Computed properties of Ge4TeSe7 (P3m1)

This crystal was modelled from PtTe2 (P-3m1) by replacing Pt by Ge, then replacing 87.5% of the Te by Se in an ordered pattern.

Method
We optimised the atoms and lattice with plane-wave PBEsol, keeping the symmetry. For comparison we relaxed it with the machine-learned potential MACE-MPA-0 and r2SCAN.

Computing times, on virtual CPUs of a shared AMD EPYC server
Method | k-points | One run
PBEsol | 6×5×5 | 72 s on 1 CPU
r2SCAN | 6×5×5 | 73 s on 1 CPU
MACE-MPA-0 | n/a | under 1 s on 1 CPU
One run is the wall time to compute the 12-atom cell from scratch, at fixed geometry with those k-points, plus any analysis of its bands, orbitals and charges, which differs between methods.

The cell's proportions changed by 34% as it relaxed. The density of states is a broadened average over interpolated bands, and can be 20% or more from the value at the Fermi level itself.

Properties
Property | Method and value
Formation energy (eV/atom) | PBEsol gives −0.122, MACE-MPA-0 gives −0.125, r2SCAN gives −0.110
Volume per atom (Å³) | PBEsol gives 23.32, MACE-MPA-0 gives 24.85, r2SCAN gives 24.99
Bulk modulus (GPa) | PBEsol gives 29, MACE-MPA-0 gives 23, r2SCAN gives 26
Density of states within 0.4 eV of E_F (states/eV per atom) | PBEsol gives 0.36, r2SCAN gives 0.29
Shear modulus (GPa) | PBEsol gives 12, MACE-MPA-0 gives 8, r2SCAN gives 12
Debye temperature from elasticity (K) | PBEsol gives 167, MACE-MPA-0 gives 143, r2SCAN gives 170

It has no band gap in PBEsol, and the states at the Fermi level are mainly Se p and Te p.

Stability
At 0 K, PBEsol finds no imaginary vibration at the zone centre.

Structure
Trigonal, P3m1 (No. 156), with a = 7.186 Å, c = 6.257 Å
Se 1a (0, 0, 0.250), 3d (0.0073, 0.5036, 0.244), 3d (0.1641, 0.3283, 0.760)
Te 1c (2/3, 1/3, 0.719)
Ge 3d (0.3289, 0.1644, 0.010), 1b (1/3, 2/3, 0.991)